Trigonal FeCoRuGe from first principles

FeCoRuGe was derived from FeCo2Ge (Fm-3m) by making a 2 + 2 superlattice of Co and Ru (111) planes.

How was it computed?
Our DFT code relaxed the cell in r2SCAN, with our DFT code's soft PAW datasets, plane waves to 500 eV, Gaussian smearing of 0.1 eV. A copy was also relaxed with the hybrid HISS (our DFT code) and PBEsol (our DFT code).

Computing times, on virtual CPUs of a shared AMD EPYC server
Method | k-points | One run
r2SCAN (our DFT code) | 10×10×10 | 2.5 min on 1 CPU
PBEsol (our DFT code) | 10×10×10 | 89 s on 1 CPU
TM (VASP) | 10×10×10 | not given
HISS (our DFT code) | 10×10×10 | 98 s on 16 CPUs
PBEsol+DMFT (w2dynamics) | 10×10×10 | not given
One run is the wall time to compute the 8-atom cell from scratch, at fixed geometry with those k-points, plus any analysis of its bands, orbitals and charges, which differs between methods. DMFT's k-points and times are for primitive cells, which can have fewer atoms, and one run covers its bands and all the iterations of its loop.

HISS tends to make a metal's bands too wide and its moments too large, so a GGA is often nearer to measurement. HISS is a doubly range-separated hybrid on PBE, with exact exchange only at middle range. Bulk FeCoRuGe (2 + 2 superlattice) was computed with parallel spins. At its relaxed geometry under PBEsol, one antiparallel start ends about 20 meV per magnetic atom higher, and no other order was tried.

What does the calculation predict?
Formation energy (eV/atom): r2SCAN gives −0.202, PBEsol gives −0.139
Spin moment per atom (μB): r2SCAN gives 1.25, HISS gives 1.27, PBEsol gives 1.16
Volume per atom (Å³): r2SCAN gives 12.49, HISS gives 12.57, PBEsol gives 12.20
Bulk modulus (GPa): r2SCAN gives 224, PBEsol gives 225

It has no band gap in r2SCAN. It has none in HISS either. Dynamical mean-field theory (PBEsol+DMFT in w2dynamics; U = 7.3 eV and J = 0.88 eV on Co d; U = 6.6 eV and J = 0.82 eV on Fe d; U = 4.7 eV and J = 0.62 eV on Ru d) describes the paramagnet at 600 K. Such results depend on U and J. The paramagnet is a bad metal, in which d electrons of Fe scatter too strongly to form quasiparticles, so it has no mass enhancement. It has unscreened d moments of up to 2.7 μB.

What has been measured?
A sample of this composition has been made, with a cell that fits F-43m (quoted by Bainsla et al., 2016).

What is known of its stability?
At 0 K, PBEsol finds no imaginary vibration at the zone centre.

Where are the atoms?
The crystal is trigonal (R-3m). Its primitive cell in POSCAR format:
FeCoRuGe
1.0
4.1192 0 0
2.0596 3.5673 0
2.0596 -1.1891 6.8017
Fe Ru Co Ge
2 2 2 2
Direct
0 0 0
0 0.5 0.5
0.7522 0.1239 0.3718
0.2478 0.8761 0.6282
0.7488 0.6256 0.8768
0.2512 0.3744 0.1232
0.5064 0.7468 0.2404
0.4936 0.2532 0.7596